Relaxed structures: RuPt4Pd

Films of RuPt4Pd with (110) faces were cut to different thicknesses. Each has the bulk's composition, and bare surfaces. The in-plane lattice was held at the bulk's, and all atoms relaxed.

RuPt4Pd (P4/mmm), relaxed in r2SCAN+D3(BJ):
{"group": "P4/mmm", "cell": {"a": 2.736, "c": 11.773}, "sites": [["Pd", "1d", 0.5, 0.5, 0.5], ["Pt", "2g", 0, 0, 0.3307], ["Pt", "2h", 0.5, 0.5, 0.1583], ["Ru", "1a", 0, 0, 0]]}

The (110) surface of RuPt4Pd (P4/mmm), 3.9 Å film, relaxed in r2SCAN:
12
Lattice="11.8373 0 0 0 3.8853 0 0 0 14.9337" pbc="T T F"
Pd 5.919 0 6.445
Pt 1.963 0 6.513
Pt 9.874 0 6.513
Pt 3.953 1.943 6.55
Pt 7.884 1.943 6.55
Ru 0 1.943 6.737
Ru 0 0 8.197
Pt 3.953 0 8.383
Pt 7.884 0 8.383
Pt 1.963 1.943 8.421
Pt 9.874 1.943 8.421
Pd 5.919 1.943 8.489

The (110) surface of RuPt4Pd (P4/mmm), 3.9 Å film, relaxed in PBEsol:
12
Lattice="11.7357 0 0 0 3.8672 0 0 0 14.9337" pbc="T T F"
Pt 1.957 0 6.522
Pd 5.868 0 6.466
Pt 9.779 0 6.522
Pt 3.924 1.934 6.551
Pt 7.811 1.934 6.551
Ru 0 1.934 6.727
Ru 0 0 8.206
Pt 3.924 0 8.383
Pt 7.811 0 8.383
Pt 1.957 1.934 8.412
Pt 9.779 1.934 8.412
Pd 5.868 1.934 8.468

The (110) surface of RuPt4Pd (P4/mmm), 3.9 Å film, relaxed in r2SCAN+D3(BJ):
12
Lattice="11.7721 0 0 0 3.8691 0 0 0 14.9337" pbc="T T F"
Pd 5.886 0 6.437
Pt 1.953 0 6.506
Pt 9.819 0 6.506
Pt 3.932 1.935 6.545
Pt 7.84 1.935 6.545
Ru 0 1.935 6.731
Ru 0 0 8.202
Pt 3.932 0 8.389
Pt 7.84 0 8.389
Pt 1.953 1.935 8.428
Pt 9.819 1.935 8.428
Pd 5.886 1.935 8.497

The (110) surface of RuPt4Pd (P4/mmm), 5.8 Å film, relaxed in r2SCAN:
18
Lattice="11.8373 0 0 0 3.8853 0 0 0 16.8673" pbc="T T F"
Pd 5.919 0 6.417
Pt 1.886 0 6.537
Pt 9.952 0 6.537
Ru 0 1.943 6.641
Pt 3.884 1.943 6.559
Pt 7.953 1.943 6.559
Ru 0 0 8.434
Pt 3.975 0 8.434
Pt 7.863 0 8.434
Pt 1.895 1.943 8.434
Pd 5.919 1.943 8.434
Pt 9.942 1.943 8.434
Ru 0 1.943 10.226
Pt 1.886 0 10.33
Pt 9.952 0 10.33
Pt 3.884 1.943 10.309
Pt 7.953 1.943 10.309
Pd 5.919 0 10.45

The (110) surface of RuPt4Pd (P4/mmm), 5.8 Å film, relaxed in PBEsol:
18
Lattice="11.7357 0 0 0 3.8672 0 0 0 16.8673" pbc="T T F"
Pd 5.868 0 6.44
Pt 1.883 0 6.551
Pt 9.853 0 6.551
Ru 0 1.934 6.643
Pt 3.862 1.934 6.563
Pt 7.873 1.934 6.563
Ru 0 0 8.434
Pt 3.943 0 8.434
Pt 7.793 0 8.434
Pt 1.888 1.934 8.434
Pd 5.868 1.934 8.434
Pt 9.848 1.934 8.434
Ru 0 1.934 10.225
Pt 1.883 0 10.317
Pt 9.853 0 10.317
Pt 3.862 1.934 10.304
Pt 7.873 1.934 10.304
Pd 5.868 0 10.427

The (110) surface of RuPt4Pd (P4/mmm), 5.8 Å film, relaxed in r2SCAN+D3(BJ):
18
Lattice="11.7721 0 0 0 3.8691 0 0 0 16.8673" pbc="T T F"
Pd 5.886 0 6.407
Pt 1.877 0 6.528
Pt 9.895 0 6.528
Ru 0 1.935 6.637
Pt 3.868 1.935 6.551
Pt 7.904 1.935 6.551
Ru 0 0 8.434
Pt 3.954 0 8.434
Pt 7.818 0 8.434
Pt 1.891 1.935 8.434
Pd 5.886 1.935 8.434
Pt 9.881 1.935 8.434
Ru 0 1.935 10.23
Pt 1.877 0 10.339
Pt 9.895 0 10.339
Pt 3.868 1.935 10.317
Pt 7.904 1.935 10.317
Pd 5.886 0 10.46

The (110) surface of RuPt4Pd (P4/mmm), 7.7 Å film, relaxed in r2SCAN:
24
Lattice="11.8373 0 0 0 3.8853 0 0 0 18.801" pbc="T T F"
Pd 5.919 0 6.419
Pt 1.93 0 6.523
Pt 9.908 0 6.523
Ru 0 1.943 6.634
Pt 3.89 1.943 6.558
Pt 7.947 1.943 6.558
Ru 0 0 8.277
Pt 3.942 0 8.446
Pt 7.896 0 8.446
Pd 5.919 1.943 8.39
Pt 1.863 1.943 8.455
Pt 9.975 1.943 8.455
Pt 1.863 0 10.346
Pt 9.975 0 10.346
Pd 5.919 0 10.411
Pt 3.942 1.943 10.355
Pt 7.896 1.943 10.355
Ru 0 1.943 10.524
Ru 0 0 12.167
Pt 3.89 0 12.243
Pt 7.947 0 12.243
Pt 1.93 1.943 12.278
Pt 9.908 1.943 12.278
Pd 5.919 1.943 12.382

The (110) surface of RuPt4Pd (P4/mmm), 7.7 Å film, relaxed in PBEsol:
24
Lattice="11.7357 0 0 0 3.8672 0 0 0 18.801" pbc="T T F"
Pt 1.914 0 6.543
Pd 5.868 0 6.457
Pt 9.822 0 6.543
Ru 0 1.934 6.639
Pt 3.863 1.934 6.565
Pt 7.872 1.934 6.565
Ru 0 0 8.315
Pt 3.909 0 8.445
Pt 7.827 0 8.445
Pd 5.868 1.934 8.402
Pt 1.857 1.934 8.456
Pt 9.879 1.934 8.456
Pt 1.857 0 10.345
Pt 9.879 0 10.345
Pd 5.868 0 10.399
Pt 3.909 1.934 10.356
Pt 7.827 1.934 10.356
Ru 0 1.934 10.486
Ru 0 0 12.162
Pt 3.863 0 12.236
Pt 7.872 0 12.236
Pt 1.914 1.934 12.258
Pd 5.868 1.934 12.344
Pt 9.822 1.934 12.258

The (110) surface of RuPt4Pd (P4/mmm), 7.7 Å film, relaxed in r2SCAN+D3(BJ):
24
Lattice="11.7721 0 0 0 3.8691 0 0 0 18.801" pbc="T T F"
Pd 5.886 0 6.411
Pt 1.917 0 6.517
Pt 9.855 0 6.517
Ru 0 1.935 6.63
Pt 3.871 1.935 6.55
Pt 7.901 1.935 6.55
Ru 0 0 8.287
Pt 3.922 0 8.443
Pt 7.85 0 8.443
Pd 5.886 1.935 8.39
Pt 1.858 1.935 8.454
Pt 9.914 1.935 8.454
Pt 1.858 0 10.346
Pt 9.914 0 10.346
Pd 5.886 0 10.411
Pt 3.922 1.935 10.358
Pt 7.85 1.935 10.358
Ru 0 1.935 10.514
Ru 0 0 12.171
Pt 3.871 0 12.251
Pt 7.901 0 12.251
Pt 1.917 1.935 12.284
Pt 9.855 1.935 12.284
Pd 5.886 1.935 12.39
